Relaxed structures: SrO

In SrO, one Sr atom in 27 was replaced by Rh or Ir. All runs used one cell of 54 atoms, in which the atoms and the lattice relaxed.

SrO (Fm-3m), relaxed in r2SCAN+D3(BJ)-ATM:
{"group": "Fm-3m", "cell": {"a": 5.145}, "sites": [["O", "4b", 0, 0, 0.5], ["Sr", "4a", 0, 0, 0]]}

Rh substituting for Sr in SrO (Fm-3m), 1 in 27, spin-polarized, relaxed in r2SCAN:
{"group": "Fm-3m", "cell": {"a": 15.393}, "sites": [["O", "4b", 0, 0, 0.5], ["O", "24e", 0, 0, 0.1605], ["O", "32f", 0.1664, 0.1664, 0.1664], ["O", "48i", 0, 0.1662, 0.3338], ["Rh", "4a", 0, 0, 0], ["Sr", "24e", 0, 0, 0.3332], ["Sr", "32f", 0.1668, 0.1668, 0.3332], ["Sr", "48h", 0, 0.1643, 0.1643]]}

Rh substituting for Sr in SrO (Fm-3m), 1 in 27, spin-polarized, relaxed in PBEsol:
{"group": "Fm-3m", "cell": {"a": 15.274}, "sites": [["O", "4b", 0, 0, 0.5], ["O", "24e", 0, 0, 0.1597], ["O", "32f", 0.1664, 0.1664, 0.1664], ["O", "48i", 0, 0.1661, 0.3339], ["Rh", "4a", 0, 0, 0], ["Sr", "24e", 0, 0, 0.3331], ["Sr", "32f", 0.1668, 0.1668, 0.3332], ["Sr", "48h", 0, 0.1641, 0.1641]]}

Rh substituting for Sr in SrO (Fm-3m), 1 in 27, spin-polarized, relaxed in r2SCAN+D3(BJ)-ATM:
{"group": "Fm-3m", "cell": {"a": 15.346}, "sites": [["O", "4b", 0, 0, 0.5], ["O", "24e", 0, 0, 0.1604], ["O", "32f", 0.1664, 0.1664, 0.1664], ["O", "48i", 0, 0.1662, 0.3338], ["Rh", "4a", 0, 0, 0], ["Sr", "24e", 0, 0, 0.3331], ["Sr", "32f", 0.1668, 0.1668, 0.3332], ["Sr", "48h", 0, 0.1643, 0.1643]]}

Ir substituting for Sr in SrO (Fm-3m), 1 in 27, spin-polarized, relaxed in r2SCAN:
{"group": "Fm-3m", "cell": {"a": 15.386}, "sites": [["Ir", "4a", 0, 0, 0], ["O", "4b", 0, 0, 0.5], ["O", "24e", 0, 0, 0.1604], ["O", "32f", 0.1664, 0.1664, 0.1664], ["O", "48i", 0, 0.1662, 0.3338], ["Sr", "24e", 0, 0, 0.3332], ["Sr", "32f", 0.1668, 0.1668, 0.3332], ["Sr", "48h", 0, 0.1641, 0.1641]]}

Ir substituting for Sr in SrO (Fm-3m), 1 in 27, spin-polarized, relaxed in PBEsol:
{"group": "Fm-3m", "cell": {"a": 15.265}, "sites": [["Ir", "4a", 0, 0, 0], ["O", "4b", 0, 0, 0.5], ["O", "24e", 0, 0, 0.1593], ["O", "32f", 0.1664, 0.1664, 0.1664], ["O", "48i", 0, 0.1661, 0.3339], ["Sr", "24e", 0, 0, 0.3332], ["Sr", "32f", 0.1668, 0.1668, 0.3332], ["Sr", "48h", 0, 0.1639, 0.1639]]}

Ir substituting for Sr in SrO (Fm-3m), 1 in 27, spin-polarized, relaxed in r2SCAN+D3(BJ)-ATM:
{"group": "Fm-3m", "cell": {"a": 15.341}, "sites": [["Ir", "4a", 0, 0, 0], ["O", "4b", 0, 0, 0.5], ["O", "24e", 0, 0, 0.1604], ["O", "32f", 0.1664, 0.1664, 0.1664], ["O", "48i", 0, 0.1662, 0.3338], ["Sr", "24e", 0, 0, 0.3331], ["Sr", "32f", 0.1668, 0.1668, 0.3332], ["Sr", "48h", 0, 0.1641, 0.1641]]}
